Relaxed structures: CdS

The amount of V in CdS was varied, by putting it in place of one Cd atom in cells of 54, 32 and 16 atoms. In each cell the atoms and the lattice relaxed.

CdS (Fm-3m), relaxed in PBEsol+U (VASP):
{"group": "Fm-3m", "cell": {"a": 5.409}, "sites": [["Cd", "4a", 0, 0, 0], ["S", "4b", 0, 0, 0.5]]}

CdS (Fm-3m), relaxed in revPBE0 (our DFT code):
{"group": "Fm-3m", "cell": {"a": 5.487}, "sites": [["Cd", "4a", 0, 0, 0], ["S", "4b", 0, 0, 0.5]]}

V substituting for Cd in CdS (Fm-3m), 3.7% V, spin-polarized, relaxed in r2SCAN (our DFT code):
{"group": "Fm-3m", "cell": {"a": 16.328}, "sites": [["Cd", "24e", 0, 0, 0.3331], ["Cd", "32f", 0.1668, 0.1668, 0.3332], ["Cd", "48h", 0, 0.1662, 0.1662], ["S", "4b", 0, 0, 0.5], ["S", "24e", 0, 0, 0.1594], ["S", "32f", 0.1667, 0.1667, 0.1667], ["S", "48i", 0, 0.1665, 0.3335], ["V", "4a", 0, 0, 0]]}

V substituting for Cd in CdS (Fm-3m), 3.7% V, spin-polarized, relaxed in PBEsol (our DFT code) (doubtful: the k-mesh, or the interpolation on it, may be too coarse):
{"group": "Fm-3m", "cell": {"a": 16.16}, "sites": [["Cd", "24e", 0, 0, 0.3338], ["Cd", "32f", 0.1669, 0.1669, 0.3331], ["Cd", "48h", 0, 0.1666, 0.1666], ["S", "4b", 0, 0, 0.5], ["S", "24e", 0, 0, 0.155], ["S", "32f", 0.1665, 0.1665, 0.1665], ["S", "48i", 0, 0.1662, 0.3338], ["V", "4a", 0, 0, 0]]}

V substituting for Cd in CdS (Fm-3m), 3.7% V, spin-polarized, relaxed in revPBE0 (our DFT code):
{"group": "Fm-3m", "cell": {"a": 16.425}, "sites": [["Cd", "24e", 0, 0, 0.3331], ["Cd", "32f", 0.1668, 0.1668, 0.3332], ["Cd", "48h", 0, 0.1661, 0.1661], ["S", "4b", 0, 0, 0.5], ["S", "24e", 0, 0, 0.1604], ["S", "32f", 0.1667, 0.1667, 0.1667], ["S", "48i", 0, 0.1665, 0.3335], ["V", "4a", 0, 0, 0]]}

V substituting for Cd in CdS (Fm-3m), 3.7% V, spin-polarized, relaxed in HSE06 (our DFT code):
{"group": "Fm-3m", "cell": {"a": 16.33}, "sites": [["Cd", "24e", 0, 0, 0.3331], ["Cd", "32f", 0.1668, 0.1668, 0.3332], ["Cd", "48h", 0, 0.1661, 0.1661], ["S", "4b", 0, 0, 0.5], ["S", "24e", 0, 0, 0.1601], ["S", "32f", 0.1667, 0.1667, 0.1667], ["S", "48i", 0, 0.1665, 0.3335], ["V", "4a", 0, 0, 0]]}

V substituting for Cd in CdS (Fm-3m), 6.25% V, spin-polarized, relaxed in r2SCAN (our DFT code):
{"group": "Im-3m", "cell": {"a": 10.866}, "sites": [["Cd", "6b", 0, 0, 0.5], ["Cd", "24h", 0, 0.249, 0.249], ["S", "8c", 0.25, 0.25, 0.25], ["S", "12d", 0, 0.25, 0.5], ["S", "12e", 0, 0, 0.2398], ["V", "2a", 0, 0, 0]]}

V substituting for Cd in CdS (Fm-3m), 6.25% V, spin-polarized, relaxed in PBEsol (our DFT code):
{"group": "Im-3m", "cell": {"a": 10.75}, "sites": [["Cd", "6b", 0, 0, 0.5], ["Cd", "24h", 0, 0.249, 0.249], ["S", "8c", 0.25, 0.25, 0.25], ["S", "12d", 0, 0.25, 0.5], ["S", "12e", 0, 0, 0.2356], ["V", "2a", 0, 0, 0]]}

V substituting for Cd in CdS (Fm-3m), 6.25% V, spin-polarized, relaxed in revPBE0 (our DFT code):
{"group": "Im-3m", "cell": {"a": 10.934}, "sites": [["Cd", "6b", 0, 0, 0.5], ["Cd", "24h", 0, 0.2488, 0.2488], ["S", "8c", 0.25, 0.25, 0.25], ["S", "12d", 0, 0.25, 0.5], ["S", "12e", 0, 0, 0.2425], ["V", "2a", 0, 0, 0]]}

V substituting for Cd in CdS (Fm-3m), 6.25% V, spin-polarized, relaxed in HSE06 (our DFT code):
{"group": "Im-3m", "cell": {"a": 10.868}, "sites": [["Cd", "6b", 0, 0, 0.5], ["Cd", "24h", 0, 0.2488, 0.2488], ["S", "8c", 0.25, 0.25, 0.25], ["S", "12d", 0, 0.25, 0.5], ["S", "12e", 0, 0, 0.2424], ["V", "2a", 0, 0, 0]]}

V substituting for Cd in CdS (Fm-3m), 12.5% V, spin-polarized, relaxed in r2SCAN (our DFT code):
{"group": "Fm-3m", "cell": {"a": 10.827}, "sites": [["Cd", "4b", 0, 0, 0.5], ["Cd", "24d", 0, 0.25, 0.25], ["S", "8c", 0.25, 0.25, 0.25], ["S", "24e", 0, 0, 0.2434], ["V", "4a", 0, 0, 0]]}

V substituting for Cd in CdS (Fm-3m), 12.5% V, spin-polarized, relaxed in PBEsol (our DFT code):
{"group": "Fm-3m", "cell": {"a": 10.704}, "sites": [["Cd", "4b", 0, 0, 0.5], ["Cd", "24d", 0, 0.25, 0.25], ["S", "8c", 0.25, 0.25, 0.25], ["S", "24e", 0, 0, 0.2403], ["V", "4a", 0, 0, 0]]}

V substituting for Cd in CdS (Fm-3m), 12.5% V, spin-polarized, relaxed in PBEsol+U (VASP):
{"group": "Fm-3m", "cell": {"a": 10.75}, "sites": [["Cd", "4b", 0, 0, 0.5], ["Cd", "24d", 0, 0.25, 0.25], ["S", "8c", 0.25, 0.25, 0.25], ["S", "24e", 0, 0, 0.2443], ["V", "4a", 0, 0, 0]]}

V substituting for Cd in CdS (Fm-3m), 12.5% V, spin-polarized, relaxed in revPBE0 (our DFT code):
{"group": "Fm-3m", "cell": {"a": 10.894}, "sites": [["Cd", "4b", 0, 0, 0.5], ["Cd", "24d", 0, 0.25, 0.25], ["S", "8c", 0.25, 0.25, 0.25], ["S", "24e", 0, 0, 0.2445], ["V", "4a", 0, 0, 0]]}

V substituting for Cd in CdS (Fm-3m), 12.5% V, spin-polarized, relaxed in HSE06 (our DFT code):
{"group": "Fm-3m", "cell": {"a": 10.83}, "sites": [["Cd", "4b", 0, 0, 0.5], ["Cd", "24d", 0, 0.25, 0.25], ["S", "8c", 0.25, 0.25, 0.25], ["S", "24e", 0, 0, 0.2442], ["V", "4a", 0, 0, 0]]}
